Relaxed structures: GeSnSSe

Biaxial strain was applied to GeSnSSe in the (0001) plane. Positive strain is tensile. The atoms and the rest of the lattice relaxed, so that the only stress is the imposed one.

GeSnSSe (R3m), -2% biaxial strain in the (0001) plane, relaxed in PBEsol (GPAW):
{"group": "R3m", "cell": {"a": 3.897, "c": 20.365}, "sites": [["Ge", "3a", 0, 0, 0.5015], ["S", "3a", 0, 0, 0.751], ["Se", "3a", 0, 0, 0.2388], ["Sn", "3a", 0, 0, 0.0086]]}

GeSnSSe (R3m), -1% biaxial strain in the (0001) plane, relaxed in PBEsol (GPAW):
{"group": "R3m", "cell": {"a": 3.936, "c": 20.114}, "sites": [["Ge", "3a", 0, 0, 0.5013], ["S", "3a", 0, 0, 0.7511], ["Se", "3a", 0, 0, 0.2393], ["Sn", "3a", 0, 0, 0.0083]]}

GeSnSSe (R3m), +1% biaxial strain in the (0001) plane, relaxed in PBEsol (GPAW):
{"group": "R3m", "cell": {"a": 4.016, "c": 19.666}, "sites": [["Ge", "3a", 0, 0, 0.5009], ["S", "3a", 0, 0, 0.7512], ["Se", "3a", 0, 0, 0.2399], ["Sn", "3a", 0, 0, 0.008]]}

GeSnSSe (R3m), +2% biaxial strain in the (0001) plane, relaxed in PBEsol (GPAW):
{"group": "R3m", "cell": {"a": 4.056, "c": 19.447}, "sites": [["Ge", "3a", 0, 0, 0.5008], ["S", "3a", 0, 0, 0.7513], ["Se", "3a", 0, 0, 0.2401], ["Sn", "3a", 0, 0, 0.0078]]}

GeSnSSe (R3m), +2% biaxial strain in the (0001) plane, other dimensions held, relaxed in PBEsol (GPAW):
{"group": "R3m", "cell": {"a": 4.056, "c": 19.892}, "sites": [["Ge", "3a", 0, 0, 0.5023], ["S", "3a", 0, 0, 0.7497], ["Se", "3a", 0, 0, 0.2389], ["Sn", "3a", 0, 0, 0.0091]]}
